Relaxed structures: InBPAs

One point defect at a time was put into InBPAs: B vacancy; P-on-B antisite. The perfect cell has 32 atoms. Its lattice was held, and the atoms relaxed.

A neutral B vacancy in InBPAs (Pmm2), 32-atom cell, relaxed in r2SCAN:
{"group": "Fmm2", "cell": {"a": 14.51, "b": 14.821, "c": 11.338}, "sites": [["As", "8c", 0, 0.1206, 0.6015], ["As", "8c", 0, 0.1268, 0.0771], ["As", "16e", 0.2496, 0.1257, 0.5933], ["B", "4a", 0, 0, 0.4977], ["B", "8b", 0.25, 0.25, 0.495], ["B", "8c", 0, 0.2431, 0.5029], ["B", "8d", 0.2383, 0, 0.4881], ["In", "16e", 0.1174, 0.1261, 0.2519], ["In", "16e", 0.1297, 0.1234, 0.7634], ["P", "8d", 0.1169, 0, 0.4025], ["P", "8d", 0.1426, 0, 0.9076], ["P", "16e", 0.1249, 0.247, 0.4059]]}

A neutral B vacancy in InBPAs (Pmm2), 32-atom cell, relaxed in PBEsol:
{"group": "Fmm2", "cell": {"a": 14.339, "b": 14.753, "c": 11.313}, "sites": [["As", "8c", 0, 0.1211, 0.6007], ["As", "8c", 0, 0.1235, 0.072], ["As", "16e", 0.2497, 0.1256, 0.0925], ["B", "4a", 0, 0, 0.4983], ["B", "8b", 0.25, 0.25, 0.4947], ["B", "8c", 0, 0.2436, 0.5018], ["B", "8d", 0.2395, 0, 0.4892], ["In", "16e", 0.1157, 0.1259, 0.2521], ["In", "16e", 0.1301, 0.1229, 0.764], ["P", "8d", 0.1176, 0, 0.4034], ["P", "8d", 0.1386, 0, 0.9112], ["P", "16e", 0.1245, 0.2469, 0.4064]]}

A neutral P-on-B antisite in InBPAs (Pmm2), 32-atom cell, relaxed in r2SCAN:
{"group": "Fmm2", "cell": {"a": 14.51, "b": 14.821, "c": 11.338}, "sites": [["As", "8c", 0, 0.1214, 0.602], ["As", "8c", 0, 0.1323, 0.0933], ["As", "16e", 0.246, 0.126, 0.5949], ["B", "4a", 0, 0, 0.4974], ["B", "8b", 0.25, 0.25, 0.4957], ["B", "8c", 0, 0.2434, 0.4959], ["B", "8d", 0.2283, 0, 0.4956], ["In", "16e", 0.1266, 0.1238, 0.7616], ["In", "16e", 0.1269, 0.1232, 0.2528], ["P", "4a", 0, 0, 0.9643], ["P", "8d", 0.1142, 0, 0.4042], ["P", "8d", 0.158, 0, 0.9073], ["P", "16e", 0.1242, 0.2476, 0.4034]]}

A neutral P-on-B antisite in InBPAs (Pmm2), 32-atom cell, relaxed in PBEsol:
{"group": "Fmm2", "cell": {"a": 14.339, "b": 14.753, "c": 11.313}, "sites": [["As", "8c", 0, 0.1207, 0.5998], ["As", "8c", 0, 0.133, 0.0901], ["As", "16e", 0.2448, 0.126, 0.5942], ["B", "4a", 0, 0, 0.497], ["B", "8b", 0.25, 0.25, 0.495], ["B", "8c", 0, 0.2422, 0.4961], ["B", "8d", 0.227, 0, 0.4976], ["In", "16e", 0.1251, 0.1234, 0.7642], ["In", "16e", 0.1263, 0.1237, 0.2528], ["P", "4a", 0, 0, 0.957], ["P", "8d", 0.1141, 0, 0.4036], ["P", "8d", 0.1587, 0, 0.9092], ["P", "16e", 0.1243, 0.2472, 0.4047]]}
